Relaxed structures: WCl6

Biaxial strain was applied to WCl6 in the (001) plane. Positive strain is tensile. The atoms and the rest of the lattice relaxed, so that the only stress is the imposed one.

WCl6 (Im-3m), unstable to distortion according to a learned potential, relaxed in LDA (GPAW):
{"group": "Im-3m", "cell": {"a": 7.587}, "sites": [["Cl", "12e", 0, 0, 0.2991], ["W", "2a", 0, 0, 0]]}

WCl6 (Im-3m), -0.5% biaxial strain in the (001) plane, relaxed in r2SCAN+rVV10 (VASP):
{"group": "I4/mmm", "cell": {"a": 7.764, "c": 7.8}, "sites": [["Cl", "4e", 0, 0, 0.2935], ["Cl", "8i", 0, 0.2947, 0], ["W", "2a", 0, 0, 0]]}

WCl6 (Im-3m), -0.5% biaxial strain in the (001) plane, relaxed in rev-vdW-DF2 (Quantum ESPRESSO):
{"group": "I4/mmm", "cell": {"a": 7.809, "c": 7.845}, "sites": [["Cl", "4e", 0, 0, 0.2934], ["Cl", "8i", 0, 0.2945, 0], ["W", "2a", 0, 0, 0]]}

WCl6 (Im-3m), -0.5% biaxial strain in the (001) plane, relaxed in LDA (GPAW):
{"group": "I4/mmm", "cell": {"a": 7.55, "c": 7.585}, "sites": [["Cl", "4e", 0, 0, 0.2992], ["Cl", "8i", 0, 0.3003, 0], ["W", "2a", 0, 0, 0]]}

WCl6 (Im-3m), +0.5% biaxial strain in the (001) plane, relaxed in r2SCAN+rVV10 (VASP):
{"group": "I4/mmm", "cell": {"a": 7.842, "c": 7.807}, "sites": [["Cl", "4e", 0, 0, 0.2932], ["Cl", "8i", 0, 0.292, 0], ["W", "2a", 0, 0, 0]]}

WCl6 (Im-3m), +0.5% biaxial strain in the (001) plane, relaxed in rev-vdW-DF2 (Quantum ESPRESSO):
{"group": "I4/mmm", "cell": {"a": 7.888, "c": 7.853}, "sites": [["Cl", "4e", 0, 0, 0.293], ["Cl", "8i", 0, 0.2919, 0], ["W", "2a", 0, 0, 0]]}

WCl6 (Im-3m), +0.5% biaxial strain in the (001) plane, relaxed in LDA (GPAW):
{"group": "I4/mmm", "cell": {"a": 7.625, "c": 7.588}, "sites": [["Cl", "4e", 0, 0, 0.299], ["Cl", "8i", 0, 0.2977, 0], ["W", "2a", 0, 0, 0]]}

WCl6 (Im-3m), +1% biaxial strain in the (001) plane, relaxed in r2SCAN+rVV10 (VASP):
{"group": "I4/mmm", "cell": {"a": 7.881, "c": 7.811}, "sites": [["Cl", "4e", 0, 0, 0.293], ["Cl", "8i", 0, 0.2907, 0], ["W", "2a", 0, 0, 0]]}

WCl6 (Im-3m), +1% biaxial strain in the (001) plane, relaxed in rev-vdW-DF2 (Quantum ESPRESSO):
{"group": "I4/mmm", "cell": {"a": 7.927, "c": 7.856}, "sites": [["Cl", "4e", 0, 0, 0.2928], ["Cl", "8i", 0, 0.2906, 0], ["W", "2a", 0, 0, 0]]}

WCl6 (Im-3m), +1% biaxial strain in the (001) plane, relaxed in LDA (GPAW):
{"group": "I4/mmm", "cell": {"a": 7.663, "c": 7.59}, "sites": [["Cl", "4e", 0, 0, 0.2988], ["Cl", "8i", 0, 0.2964, 0], ["W", "2a", 0, 0, 0]]}

WCl6 (Im-3m), +1% biaxial strain in the (001) plane, other dimensions held, relaxed in r2SCAN+rVV10 (VASP):
{"group": "I4/mmm", "cell": {"a": 7.881, "c": 7.803}, "sites": [["Cl", "4e", 0, 0, 0.2932], ["Cl", "8i", 0, 0.2907, 0], ["W", "2a", 0, 0, 0]]}

WCl6 (Im-3m), +1% biaxial strain in the (001) plane, other dimensions held, relaxed in rev-vdW-DF2 (Quantum ESPRESSO):
{"group": "I4/mmm", "cell": {"a": 7.927, "c": 7.848}, "sites": [["Cl", "4e", 0, 0, 0.2931], ["Cl", "8i", 0, 0.2906, 0], ["W", "2a", 0, 0, 0]]}

WCl6 (Im-3m), +1% biaxial strain in the (001) plane, other dimensions held, relaxed in LDA (GPAW):
{"group": "I4/mmm", "cell": {"a": 7.663, "c": 7.588}, "sites": [["Cl", "4e", 0, 0, 0.2989], ["Cl", "8i", 0, 0.2964, 0], ["W", "2a", 0, 0, 0]]}
